Computed properties of Be6MnFeCo2Zn6 (I-42m)

Be6MnFeCo2Zn6 was derived from Be3MnCoZn3 (P-4m2; itself made from Be3Mn by substitution) by replacing 50% of the Mn by Fe in an ordered pattern.

How was it computed?
VASP relaxed the cell in LDA, with PBE PAW potentials (Be, Mn_pv, Fe, Co, Zn), a 500 eV cutoff, Gaussian smearing of 0.1 eV. That geometry also served for PBE (GPAW). A copy was also relaxed with the machine-learned potential SevenNet-l3i5.

Computing times, on virtual CPUs of a shared server
Method | k-points | One run
LDA (VASP) | 7×7×7 | not given
PBE (GPAW) | 7×7×7 | 8.2 min on 8 CPUs
SevenNet-l3i5 | n/a | 1.4 s on 1 CPU
One run is the wall time to compute the 16-atom cell from scratch, at fixed geometry with those k-points, plus any analysis of its bands, orbitals and charges, which differs between methods.

The density of states is a broadened average over interpolated bands, and can be 20% or more from the value at the Fermi level itself. The formation energy's elemental references include antiferromagnetic fcc Mn. The spins were started parallel, and another order may lie lower.

What does the calculation predict?
Property | Method and value
Formation energy (eV/atom) | LDA gives −0.038, SevenNet-l3i5 gives −0.054
Spin moment per atom (μB) | LDA gives 0.21, PBE gives 0.24
Volume per atom (Å³) | LDA gives 10.21, SevenNet-l3i5 gives 11.14
Density of states within 0.4 eV of E_F (states/eV per atom) | LDA gives 0.52, PBE gives 0.47

It has no band gap in LDA.

What is known of its stability?
At 0 K, SevenNet-l3i5 finds it unstable against strain.

Where are the atoms?
The crystal is tetragonal (I-42m). Its primitive cell in POSCAR format:
Be6MnFeCo2Zn6
1.0
0 0 -4.9186
-4.9186 0 0
2.4593 6.7542 2.4593
Be Fe Mn Co Zn
6 1 1 2 6
Direct
0 0.5 0
0.5 0 0
0.8677 0.8677 0.2343
0.3666 0.3666 0.2343
0.6323 0.1334 0.7657
0.1334 0.6323 0.7657
0.25 0.25 0.5
0.75 0.75 0.5
0.9992 0.9992 0.9985
0.5008 0.5008 0.0015
0.3674 0.8697 0.2371
0.8697 0.3674 0.2371
0.25 0.75 0.5
0.75 0.25 0.5
0.1326 0.1326 0.7629
0.6303 0.6303 0.7629